Relaxed structures: C

Shear strain was applied to pure C between [1-100] and [0001]. The strain is the decrease of the right angle between them, in hundredths of a radian. Only the atoms relaxed in the strained cells.

C (R-3m), +1.2% shear strain between [1-100] and [0001], relaxed in r2SCAN+rVV10 (VASP):
{"group": "C2/m", "cell": {"a": 4.256, "b": 2.457, "c": 6.939, "beta": 101.11}, "sites": [["C", "4i", 0.0773, 0, 0.2443], ["C", "4i", 0.244, 0.5, 0.2443]]}

C (R-3m), +1.2% shear strain between [1-100] and [0001], relaxed in LDA (VASP):
{"group": "C2/m", "cell": {"a": 4.242, "b": 2.449, "c": 6.961, "beta": 101.03}, "sites": [["C", "4i", 0.0746, 0, 0.2424], ["C", "4i", 0.2413, 0.5, 0.2425]]}

C (R-3m), +2.4% shear strain between [1-100] and [0001], relaxed in r2SCAN+rVV10 (VASP):
{"group": "C2/m", "cell": {"a": 4.257, "b": 2.457, "c": 6.922, "beta": 100.45}, "sites": [["C", "4i", 0.0713, 0, 0.2441], ["C", "4i", 0.238, 0.5, 0.2442]]}

C (R-3m), +2.4% shear strain between [1-100] and [0001], relaxed in LDA (VASP):
{"group": "C2/m", "cell": {"a": 4.242, "b": 2.449, "c": 6.945, "beta": 100.37}, "sites": [["C", "4i", 0.0653, 0, 0.242], ["C", "4i", 0.232, 0.5, 0.2421]]}

C (R-3m), +3.6% shear strain between [1-100] and [0001], relaxed in r2SCAN+rVV10 (VASP):
{"group": "C2/m", "cell": {"a": 4.257, "b": 2.457, "c": 6.906, "beta": 99.79}, "sites": [["C", "4i", 0.064, 0, 0.7487], ["C", "4i", 0.1026, 0.5, 0.2512]]}

C (R-3m), +3.6% shear strain between [1-100] and [0001], relaxed in LDA (VASP):
{"group": "C2/m", "cell": {"a": 4.243, "b": 2.449, "c": 6.929, "beta": 99.71}, "sites": [["C", "4i", 0.061, 0, 0.2424], ["C", "4i", 0.2277, 0.5, 0.2425]]}

C (R-3m), +3.6% shear strain between [1-100] and [0001], relaxed in vdW-DF3-opt1 (Quantum ESPRESSO) (doubtful):
{"group": "C2/m", "cell": {"a": 4.267, "b": 2.463, "c": 6.847, "beta": 99.92}, "sites": [["C", "4i", 0.0833, 0.5, 0.2499], ["C", "4i", 0.0833, 0, 0.7498]]}
